Relaxed structures: VAu

A uniaxial stress strained VAu along [001]. Positive strain is tensile. The atoms and the rest of the lattice relaxed, so that the only stress is the imposed one.

VAu (P4/mmm), relaxed in OFR2 (VASP):
{"group": "P4/mmm", "cell": {"a": 2.698, "c": 4.101}, "sites": [["Au", "1d", 0.5, 0.5, 0.5], ["V", "1a", 0, 0, 0]]}

VAu (P4/mmm), -3% uniaxial strain along [001], relaxed in r2SCAN (VASP) (doubtful):
{"group": "P4/mmm", "cell": {"a": 2.767, "c": 3.977}, "sites": [["Au", "1d", 0.5, 0.5, 0.5], ["V", "1a", 0, 0, 0]]}

VAu (P4/mmm), -3% uniaxial strain along [001], relaxed in PBEsol (VASP):
{"group": "P4/mmm", "cell": {"a": 2.731, "c": 3.971}, "sites": [["Au", "1d", 0.5, 0.5, 0.5], ["V", "1a", 0, 0, 0]]}

VAu (P4/mmm), -3% uniaxial strain along [001], relaxed in OFR2 (VASP):
{"group": "P4/mmm", "cell": {"a": 2.74, "c": 3.978}, "sites": [["Au", "1d", 0.5, 0.5, 0.5], ["V", "1a", 0, 0, 0]]}

VAu (P4/mmm), -1.5% uniaxial strain along [001], relaxed in r2SCAN (VASP) (doubtful):
{"group": "P4/mmm", "cell": {"a": 2.745, "c": 4.039}, "sites": [["Au", "1d", 0.5, 0.5, 0.5], ["V", "1a", 0, 0, 0]]}

VAu (P4/mmm), -1.5% uniaxial strain along [001], relaxed in PBEsol (VASP):
{"group": "P4/mmm", "cell": {"a": 2.71, "c": 4.032}, "sites": [["Au", "1d", 0.5, 0.5, 0.5], ["V", "1a", 0, 0, 0]]}

VAu (P4/mmm), -1.5% uniaxial strain along [001], relaxed in OFR2 (VASP):
{"group": "P4/mmm", "cell": {"a": 2.718, "c": 4.039}, "sites": [["Au", "1d", 0.5, 0.5, 0.5], ["V", "1a", 0, 0, 0]]}

VAu (P4/mmm), +1.5% uniaxial strain along [001], relaxed in r2SCAN (VASP) (doubtful):
{"group": "P4/mmm", "cell": {"a": 2.705, "c": 4.162}, "sites": [["Au", "1d", 0.5, 0.5, 0.5], ["V", "1a", 0, 0, 0]]}

VAu (P4/mmm), +1.5% uniaxial strain along [001], relaxed in PBEsol (VASP):
{"group": "P4/mmm", "cell": {"a": 2.677, "c": 4.155}, "sites": [["Au", "1d", 0.5, 0.5, 0.5], ["V", "1a", 0, 0, 0]]}

VAu (P4/mmm), +1.5% uniaxial strain along [001], relaxed in OFR2 (VASP):
{"group": "P4/mmm", "cell": {"a": 2.682, "c": 4.162}, "sites": [["Au", "1d", 0.5, 0.5, 0.5], ["V", "1a", 0, 0, 0]]}

VAu (P4/mmm), +3% uniaxial strain along [001], relaxed in r2SCAN (VASP) (doubtful):
{"group": "P4/mmm", "cell": {"a": 2.689, "c": 4.223}, "sites": [["Au", "1d", 0.5, 0.5, 0.5], ["V", "1a", 0, 0, 0]]}

VAu (P4/mmm), +3% uniaxial strain along [001], relaxed in PBEsol (VASP):
{"group": "P4/mmm", "cell": {"a": 2.664, "c": 4.216}, "sites": [["Au", "1d", 0.5, 0.5, 0.5], ["V", "1a", 0, 0, 0]]}

VAu (P4/mmm), +3% uniaxial strain along [001], relaxed in OFR2 (VASP):
{"group": "P4/mmm", "cell": {"a": 2.668, "c": 4.224}, "sites": [["Au", "1d", 0.5, 0.5, 0.5], ["V", "1a", 0, 0, 0]]}

VAu (P4/mmm), +3% uniaxial strain along [001], other dimensions held, relaxed in r2SCAN (VASP) (doubtful):
{"group": "P4/mmm", "cell": {"a": 2.724, "c": 4.223}, "sites": [["Au", "1d", 0.5, 0.5, 0.5], ["V", "1a", 0, 0, 0]]}

VAu (P4/mmm), +3% uniaxial strain along [001], other dimensions held, relaxed in PBEsol (VASP):
{"group": "P4/mmm", "cell": {"a": 2.693, "c": 4.216}, "sites": [["Au", "1d", 0.5, 0.5, 0.5], ["V", "1a", 0, 0, 0]]}

VAu (P4/mmm), +3% uniaxial strain along [001], other dimensions held, relaxed in OFR2 (VASP):
{"group": "P4/mmm", "cell": {"a": 2.699, "c": 4.224}, "sites": [["Au", "1d", 0.5, 0.5, 0.5], ["V", "1a", 0, 0, 0]]}
